Relaxed structures: Sr2LaNbO6

In Sr2LaNbO6, every La atom was replaced by Sc, Lu or Bi. Each began in the structure of Sr2LaNbO6, and the atoms and the lattice relaxed within its symmetry.

Sr2LaNbO6 (C2/m), unstable to distortion according to a learned potential, relaxed in HSE06 (VASP):
{"group": "C2/m", "cell": {"a": 10.183, "b": 5.965, "c": 5.996, "beta": 124.06}, "sites": [["La", "2a", 0, 0, 0], ["Nb", "2d", 0, 0.5, 0.5], ["O", "4i", 0.222, 0.5, 0.828], ["O", "8j", 0.0613, 0.2667, 0.3373], ["Sr", "4i", 0.2457, 0, 0.7241]]}

Sr2ScNbO6 (C2/m), relaxed in PBEsol (VASP):
{"group": "C2/m", "cell": {"a": 9.811, "b": 5.676, "c": 5.712, "beta": 125.46}, "sites": [["Nb", "2d", 0, 0.5, 0.5], ["O", "4i", 0.2431, 0.5, 0.8124], ["O", "8j", 0.0374, 0.2554, 0.2945], ["Sc", "2a", 0, 0, 0], ["Sr", "4i", 0.2498, 0, 0.7428]]}

Sr2LuNbO6 (C2/m), relaxed in PBEsol (VASP):
{"group": "C2/m", "cell": {"a": 9.946, "b": 5.78, "c": 5.814, "beta": 125.21}, "sites": [["Lu", "2a", 0, 0, 0], ["Nb", "2d", 0, 0.5, 0.5], ["O", "4i", 0.2366, 0.5, 0.8216], ["O", "8j", 0.0472, 0.2597, 0.3106], ["Sr", "4i", 0.2487, 0, 0.7368]]}

Sr2LuNbO6 (C2/m), held on the lattice of Sr2LaNbO6, relaxed in HSE06 (VASP):
{"group": "C2/m", "cell": {"a": 10.183, "b": 5.965, "c": 5.996, "beta": 124.06}, "sites": [["Lu", "2a", 0, 0, 0], ["Nb", "2d", 0, 0.5, 0.5], ["O", "4i", 0.2325, 0.5, 0.8038], ["O", "8j", 0.0419, 0.2619, 0.3083], ["Sr", "4i", 0.2453, 0, 0.7295]]}

Sr2LuNbO6 (C2/m), held on the lattice of Sr2LaNbO6, relaxed in PBEsol (VASP):
{"group": "C2/m", "cell": {"a": 10.13, "b": 5.933, "c": 5.985, "beta": 123.97}, "sites": [["Lu", "2a", 0, 0, 0], ["Nb", "2d", 0, 0.5, 0.5], ["O", "4i", 0.2337, 0.5, 0.808], ["O", "8j", 0.0439, 0.2601, 0.309], ["Sr", "4i", 0.2449, 0, 0.7285]]}

Sr2LuNbO6 (C2/m), held on the lattice of Sr2LaNbO6, relaxed in r2SCAN (VASP):
{"group": "C2/m", "cell": {"a": 10.203, "b": 5.969, "c": 6.021, "beta": 124.05}, "sites": [["Lu", "2a", 0, 0, 0], ["Nb", "2d", 0, 0.5, 0.5], ["O", "4i", 0.2338, 0.5, 0.8046], ["O", "8j", 0.0416, 0.2606, 0.3071], ["Sr", "4i", 0.2451, 0, 0.7304]]}
